Computed properties of BaGaAlTe4 (P4/nbm)

The starting structure is a calculated one, made by putting other elements into a structure from the Materials Project or the Crystallography Open Database and relaxing it with the learned potential PET-OMat.

The geometry is from HSE06 (VASP, 520 eV cutoff) under symmetry constraints. Values from r2SCAN (VASP) and the machine-learned potential PET-OMat-S follow a separate relaxation.

Computing times, on virtual CPUs of a shared Intel Xeon server
Method | k-points | One run
HSE06 (VASP) | 2×2×2 | 7.4 min on 12 CPUs
r2SCAN (VASP) | 3×3×4 | 6.3 min on 2 CPUs
r2SCAN+D4 (VASP) | 3×3×4 | 13 min on 1 CPU
HSE12 (VASP) | 2×2×2 | 2.9 min on 16 CPUs
PET-OMat-S | n/a | under 1 s on 1 CPU
One run is the wall time to compute the 14-atom cell from scratch, at fixed geometry with those k-points, plus any analysis of its bands, orbitals and charges, which differs between methods. Semilocal runs correct the energies, forces and stresses of HSE06 (VASP) for a coarse k-mesh, and a single run's time leaves them out.

Spin-orbit coupling is left out of the properties listed below, though the crystal holds Te. The HSE06 k-mesh is coarse, which can put its gap about 0.1 eV off.

Property | HSE06 | r2SCAN | PET-OMat-S
Band gap (eV) | 1.76 | 1.38 | n/a
Formation energy (eV/atom) | −1.011 | −1.016 | −0.853
Volume per atom (Å³) | 35.53 | 35.84 | 36.39
Bulk modulus (GPa) | n/a | n/a | 19
Harmonic-mean electron mass (m_e) | n/a | 0.288 | n/a
Harmonic-mean hole mass (m_e) | n/a | 0.66 | n/a

In HSE06 the gap is direct; the valence edge is mainly Te p; the conduction edge is mainly Ga s and Te p. PBEsol in the program GPAW disagrees on the harmonic-mean hole mass, giving 0.29 m_e.

At 0 K, PBEsol in the program GPAW finds no imaginary vibration at the zone centre.

The crystal is tetragonal (P4/nbm). Its primitive cell in extended XYZ format, in Å:
14
Lattice="8.5911 0 0 0 8.5911 0 0 0 6.7397" pbc="T T T"
Al 4.296 0 3.37
Al 0 4.296 3.37
Ga 4.296 0 0
Ga 0 4.296 0
Te 7.157 5.73 1.695
Te 5.73 7.157 5.045
Te 2.861 7.157 1.695
Te 1.434 5.73 5.045
Te 1.434 2.861 1.695
Te 2.861 1.434 5.045
Te 5.73 1.434 1.695
Te 7.157 2.861 5.045
Ba 0 0 0
Ba 4.296 4.296 0

Ba has 8 Te at 3.62 Å; Al has 4 Te at 2.63 Å; Ga has 4 Te at 2.64 Å.